Crystal record: NaBiTiSnO6 (R3)

This crystal was modelled from NaBiTi2O6 (R3) by replacing 50% of the Ti by Sn in an ordered pattern.

Method
VASP relaxed the cell in PBEsol, with PBE PAW potentials (O, Na_pv, Ti_sv, Sn_d, Bi_d), a 520 eV cutoff, Gaussian smearing of 0.02 eV. That geometry also served for the hybrid HSE06 (VASP). A copy was also relaxed with the machine-learned potential MACE-MPA-0.

Computing times, on virtual CPUs of a shared server
Method | k-points | One run
PBEsol (VASP) | 6×6×6 | 3.9 min on 1 CPU
mBJ (VASP) | 6×6×6 | 16 min on 1 CPU
HSE06 (VASP) | 3×3×3 | 9.1 min on 2 CPUs
MACE-MPA-0 | n/a | under 1 s on 1 CPU
One run is the wall time to compute the 10-atom cell from scratch, at fixed geometry with those k-points, plus any analysis of its bands, orbitals and charges, which differs between methods.

The HSE06 k-mesh misses a band edge, which was reached by a step of 0.36 eV along the PBEsol bands. Spin-orbit coupling is left out of the properties listed below, though the crystal holds Bi. A static permittivity above about 25 can be sensitive to the pseudopotential for Ti. Programs then differ by 10 to 40%, and two that agree can share an error.

Structure
The crystal is trigonal (R3). Its primitive cell in POSCAR format:
NaBiTiSnO6
1.0
2.7632 1.5953 4.6262
-2.7632 1.5953 4.6262
0 -3.1907 4.6262
O Na Sn Ti Bi
6 1 1 1 1
Direct
0.1805 0.7375 0.3407
0.3407 0.1805 0.7375
0.7375 0.3407 0.1805
0.2363 0.6778 0.8179
0.6778 0.8179 0.2363
0.8179 0.2363 0.6778
0.2743 0.2743 0.2743
0.0095 0.0095 0.0095
0.5085 0.5085 0.5085
0.7827 0.7827 0.7827

Properties
Band gap (eV): PBEsol gives 2.28, HSE06 gives 3.50
Formation energy (eV/atom): PBEsol gives −2.070, MACE-MPA-0 gives −2.122
Volume per atom (Å³): PBEsol gives 12.24, MACE-MPA-0 gives 12.70
Mean static permittivity: PBEsol gives 46.2

In PBEsol the gap is indirect; the valence edge is mainly O p; the conduction edge is mainly Ti d and Bi p.

Stability
At 0 K, PBEsol finds no imaginary vibration at the zone centre. Its PBEsol energy of mixing from NaBiTi2O6 and NaBiSn2O6 in the R3 structure is +15 meV/atom.